Relaxed structures: FeCo2Ge

In FeCo2Ge, one Ge atom in 8 was replaced by Mn or Au. All runs used one cell of 32 atoms, in which the atoms and the lattice relaxed.

FeCo2Ge (Fm-3m), spin-polarized, relaxed in vdW-DF2 (VASP):
{"group": "Fm-3m", "cell": {"a": 5.875}, "sites": [["Co", "8c", 0.25, 0.25, 0.25], ["Fe", "4a", 0, 0, 0], ["Ge", "4b", 0, 0, 0.5]]}

Mn substituting for Ge in FeCo2Ge (Fm-3m), 1 in 8, spin-polarized, relaxed in r2SCAN (our DFT code):
{"group": "Fm-3m", "cell": {"a": 11.404}, "sites": [["Co", "32f", 0.1248, 0.1248, 0.1248], ["Co", "32f", 0.1255, 0.1255, 0.3745], ["Fe", "8c", 0.25, 0.25, 0.25], ["Fe", "24e", 0, 0, 0.251], ["Ge", "4a", 0, 0, 0], ["Ge", "24d", 0, 0.25, 0.25], ["Mn", "4b", 0, 0, 0.5]]}

Mn substituting for Ge in FeCo2Ge (Fm-3m), 1 in 8, spin-polarized, relaxed in PBEsol (our DFT code):
{"group": "Fm-3m", "cell": {"a": 11.293}, "sites": [["Co", "32f", 0.1247, 0.1247, 0.1247], ["Co", "32f", 0.1257, 0.1257, 0.3743], ["Fe", "8c", 0.25, 0.25, 0.25], ["Fe", "24e", 0, 0, 0.2533], ["Ge", "4a", 0, 0, 0], ["Ge", "24d", 0, 0.25, 0.25], ["Mn", "4b", 0, 0, 0.5]]}

Mn substituting for Ge in FeCo2Ge (Fm-3m), 1 in 8, spin-polarized, relaxed in vdW-DF2 (VASP):
{"group": "Fm-3m", "cell": {"a": 11.736}, "sites": [["Co", "32f", 0.1248, 0.1248, 0.1248], ["Co", "32f", 0.1251, 0.1251, 0.3749], ["Fe", "8c", 0.25, 0.25, 0.25], ["Fe", "24e", 0, 0, 0.2531], ["Ge", "4a", 0, 0, 0], ["Ge", "24d", 0, 0.25, 0.25], ["Mn", "4b", 0, 0, 0.5]]}

Au substituting for Ge in FeCo2Ge (Fm-3m), 1 in 8, spin-polarized, relaxed in r2SCAN (our DFT code):
{"group": "Fm-3m", "cell": {"a": 11.423}, "sites": [["Au", "4b", 0, 0, 0.5], ["Co", "32f", 0.1238, 0.1238, 0.1238], ["Co", "32f", 0.13, 0.13, 0.37], ["Fe", "8c", 0.25, 0.25, 0.25], ["Fe", "24e", 0, 0, 0.2529], ["Ge", "4a", 0, 0, 0], ["Ge", "24d", 0, 0.25, 0.25]]}

Au substituting for Ge in FeCo2Ge (Fm-3m), 1 in 8, spin-polarized, relaxed in PBEsol (our DFT code):
{"group": "Fm-3m", "cell": {"a": 11.344}, "sites": [["Au", "4b", 0, 0, 0.5], ["Co", "32f", 0.1235, 0.1235, 0.1235], ["Co", "32f", 0.1304, 0.1304, 0.3696], ["Fe", "8c", 0.25, 0.25, 0.25], ["Fe", "24e", 0, 0, 0.2543], ["Ge", "4a", 0, 0, 0], ["Ge", "24d", 0, 0.25, 0.25]]}

Au substituting for Ge in FeCo2Ge (Fm-3m), 1 in 8, spin-polarized, relaxed in vdW-DF2 (VASP):
{"group": "Fm-3m", "cell": {"a": 11.792}, "sites": [["Au", "4b", 0, 0, 0.5], ["Co", "32f", 0.1234, 0.1234, 0.1234], ["Co", "32f", 0.1306, 0.1306, 0.3694], ["Fe", "8c", 0.25, 0.25, 0.25], ["Fe", "24e", 0, 0, 0.2537], ["Ge", "4a", 0, 0, 0], ["Ge", "24d", 0, 0.25, 0.25]]}
